Computed properties of NbMoWSSe5 (Cm)

This crystal was derived from NbMo2SSe5 (Cm; itself made from MoSe2 by substitution) by replacing 50% of the Mo by W in an ordered pattern.

How was it computed?
Structure relaxed by r2SCAN+D3(BJ) in the program VASP. Relaxed separately: rev-vdW-DF2 (VASP).

Computing times, on virtual CPUs of a shared Intel Xeon server
Method | k-points | One run
r2SCAN+D3(BJ) (VASP) | 10×6×10 | not given
r2SCAN+D3(BJ) (GPAW) | 10×6×10 | 16 min on 8 CPUs
rev-vdW-DF2 (VASP) | 10×6×10 | not given
SCAN+rVV10 (VASP) | 10×6×10 | not given
One run is the wall time to compute the 9-atom cell from scratch, at fixed geometry with those k-points, plus any analysis of its bands, orbitals and charges, which differs between methods.

The formation energy's elemental references include the S8 molecule. The density of states is a broadened average over interpolated bands, and can be 20% or more from the value at the Fermi level itself.

Where are the atoms?
The crystal is monoclinic, Cm (No. 8), with a = 17.381 Å, b = 3.342 Å, c = 6.620 Å, β = 106.7°. Its sites are S 2a (0.2460, 0, 0.241); Se 2a (0.8622, 0, 0.746), 2a (0.9185, 0, 0.263), 2a (0.1914, 0, 0.733), 2a (0.5279, 0, 0.744), 2a (0.5863, 0, 0.261); Nb 2a (0.7751, 0, 0.004); W 2a (0.1122, 0, 0.001); Mo 2a (0.4467, 0, 0.004).

What does the calculation predict?
Property | r2SCAN+D3(BJ) | rev-vdW-DF2
Formation energy (eV/atom) | −0.836 | −0.764
Volume per atom (Å³) | 20.46 | 20.41
Density of states within 0.4 eV of E_F (states/eV per atom) | 0.34 | 0.40

It has no band gap in r2SCAN+D3(BJ), and the states at the Fermi level are mainly Nb d and Mo d. The tight-binding model GFN1-xTB disagrees on the volume per atom, giving 18.12 Å³.